Sn3Si5Ge4 (P31m)

This crystal was modelled from SnGe3 (P3m1; itself made from Ge by substitution) by replacing 55.6% of the Ge by Si in an ordered pattern.

GPAW relaxed the cell in PBEsol, with GPAW's PBE PAW data sets, plane waves to 550 eV, Gaussian smearing of 0.1 eV. A copy was also relaxed with the machine-learned potential PET-OMat-S.

Computing times, on virtual CPUs of a shared server
Method | k-points | One run
PBEsol (GPAW) | 5×5×5 | 2.5 min on 2 CPUs
PET-OMat-S | n/a | under 1 s on 1 CPU
One run is the wall time to compute the 12-atom cell from scratch, at fixed geometry with those k-points, plus any analysis of its bands, orbitals and charges, which differs between methods.

The density of states is a broadened average over interpolated bands, and can be 20% or more from the value at the Fermi level itself.

data_Sn3Si5Ge4
_symmetry_space_group_name_H-M 'P31m'
_symmetry_Int_Tables_number 157
_cell_length_a 7.073
_cell_length_b 7.073
_cell_length_c 6.754
_cell_angle_alpha 90
_cell_angle_beta 90
_cell_angle_gamma 120
loop_
_atom_site_label
_atom_site_fract_x
_atom_site_fract_y
_atom_site_fract_z
Si1 0 0.6647 0.0776
Si2 0.3333 0.6667 0.549
Ge1 0 0 0.5509
Ge2 0 0.6611 0.436
Sn1 0.3333 0.6667 0.9339
Sn2 0 0 0.9425

At 0 K, PET-OMat-S finds no imaginary vibration in a supercell of 24 atoms. In PBEsol it is unstable against its elements.

Formation energy (eV/atom): PBEsol gives 0.117, PET-OMat-S gives 0.116
Volume per atom (Å³): PBEsol gives 24.38, PET-OMat-S gives 25.29
Bulk modulus (GPa): PET-OMat-S gives 58
Density of states within 0.4 eV of E_F (states/eV per atom): PBEsol gives 0.09

It has no band gap in PBEsol.